Relaxed structures: VO2

In VO2, the spins of the V atoms were started parallel, alternating in sign from one plane of V to the next, or absent. The atoms, the lattice and the sizes of the moments relaxed in each state.

VO2 (P42/mnm), spins ferromagnetic, relaxed in PBE (Quantum ESPRESSO):
{"group": "P4_2/mnm", "cell": {"a": 4.586, "c": 2.84}, "sites": [["O", "4f", 0.2, 0.8, 0.5], ["V", "2a", 0, 0, 0]]}

VO2 (P42/mnm), spins alternating (001) planes, relaxed in PBE (Quantum ESPRESSO):
{"group": "P4_2/mnm", "cell": {"a": 4.615, "c": 2.779}, "sites": [["O", "4f", 0.2013, 0.7987, 0.5], ["V", "2a", 0, 0, 0]]}

VO2 (started in P42/mnm), spins alternating (110) planes, relaxed in PBE (Quantum ESPRESSO):
{"group": "Cmmm", "cell": {"a": 6.497, "b": 6.498, "c": 2.827}, "sites": [["O", "4h", 0.199, 0, 0.5], ["O", "4i", 0, 0.3006, 0], ["V", "2a", 0, 0, 0], ["V", "2c", 0, 0.5, 0.5]]}

VO2 (started in P42/mnm), spins alternating (101) planes, relaxed in PBE (Quantum ESPRESSO):
{"group": "P2_1/c", "cell": {"a": 2.794, "b": 4.605, "c": 5.39, "beta": 121.19}, "sites": [["O", "4e", 0.2995, 0.2014, 0.7995], ["V", "2a", 0, 0, 0]]}

VO2 (P42/mnm), no spin, relaxed in PBE (Quantum ESPRESSO):
{"group": "P4_2/mnm", "cell": {"a": 4.615, "c": 2.779}, "sites": [["O", "4f", 0.2014, 0.7986, 0.5], ["V", "2a", 0, 0, 0]]}
